Relaxed structures: GdOF

In GdOF, every F atom was replaced by H, Cl or Br. Each began in the structure of GdOF, and the atoms and the lattice relaxed within its symmetry.

GdOF (P4/nmm), spin-polarized, relaxed in LDA+U (VASP):
{"group": "P4/nmm", "origin": 2, "cell": {"a": 3.397, "c": 6.089}, "sites": [["F", "2a", 0.25, 0.75, 0], ["Gd", "2c", 0.25, 0.25, 0.7321], ["O", "2c", 0.25, 0.25, 0.3591]]}

GdOH (P4/nmm), spin-polarized, relaxed in LDA+U (VASP):
{"group": "P4/nmm", "origin": 2, "cell": {"a": 3.303, "c": 5.968}, "sites": [["Gd", "2c", 0.25, 0.25, 0.7399], ["H", "2a", 0.25, 0.75, 0], ["O", "2c", 0.25, 0.25, 0.3514]]}

GdOH (P4/nmm), spin-polarized, relaxed in r2SCAN (our DFT code):
{"group": "P4/nmm", "origin": 2, "cell": {"a": 3.352, "c": 6.036}, "sites": [["Gd", "2c", 0.25, 0.25, 0.7401], ["H", "2a", 0.25, 0.75, 0], ["O", "2c", 0.25, 0.25, 0.3529]]}

GdOH (P4/nmm), spin-polarized, relaxed in HSE06 (our DFT code):
{"group": "P4/nmm", "origin": 2, "cell": {"a": 3.353, "c": 6.035}, "sites": [["Gd", "2c", 0.25, 0.25, 0.7396], ["H", "2a", 0.25, 0.75, 0], ["O", "2c", 0.25, 0.25, 0.3527]]}

GdOCl (P4/nmm), spin-polarized, unstable to distortion according to a learned potential, relaxed in PBEsol (our DFT code):
{"group": "P4/nmm", "origin": 2, "cell": {"a": 3.99, "c": 6.502}, "sites": [["Cl", "2a", 0.25, 0.75, 0], ["Gd", "2c", 0.25, 0.25, 0.7021], ["O", "2c", 0.25, 0.25, 0.3824]]}

GdOCl (P4/nmm), spin-polarized, unstable to distortion according to a learned potential, relaxed in r2SCAN (our DFT code):
{"group": "P4/nmm", "origin": 2, "cell": {"a": 4.065, "c": 6.537}, "sites": [["Cl", "2a", 0.25, 0.75, 0], ["Gd", "2c", 0.25, 0.25, 0.7024], ["O", "2c", 0.25, 0.25, 0.3855]]}

GdOCl (P4/nmm), spin-polarized, unstable to distortion according to a learned potential, relaxed in HSE06 (our DFT code):
{"group": "P4/nmm", "origin": 2, "cell": {"a": 4.068, "c": 6.547}, "sites": [["Cl", "2a", 0.25, 0.75, 0], ["Gd", "2c", 0.25, 0.25, 0.702], ["O", "2c", 0.25, 0.25, 0.3865]]}

GdOBr (P4/nmm), spin-polarized, unstable to distortion according to a learned potential, relaxed in PBEsol (our DFT code):
{"group": "P4/nmm", "origin": 2, "cell": {"a": 4.395, "c": 6.478}, "sites": [["Br", "2a", 0.25, 0.75, 0], ["Gd", "2c", 0.25, 0.25, 0.6994], ["O", "2c", 0.25, 0.25, 0.3925]]}

GdOBr (P4/nmm), spin-polarized, unstable to distortion according to a learned potential, relaxed in r2SCAN (our DFT code):
{"group": "P4/nmm", "origin": 2, "cell": {"a": 4.526, "c": 6.471}, "sites": [["Br", "2a", 0.25, 0.75, 0], ["Gd", "2c", 0.25, 0.25, 0.702], ["O", "2c", 0.25, 0.25, 0.3972]]}

GdOBr (P4/nmm), spin-polarized, unstable to distortion according to a learned potential, relaxed in HSE06 (our DFT code):
{"group": "P4/nmm", "origin": 2, "cell": {"a": 4.554, "c": 6.475}, "sites": [["Br", "2a", 0.25, 0.75, 0], ["Gd", "2c", 0.25, 0.25, 0.7025], ["O", "2c", 0.25, 0.25, 0.4]]}
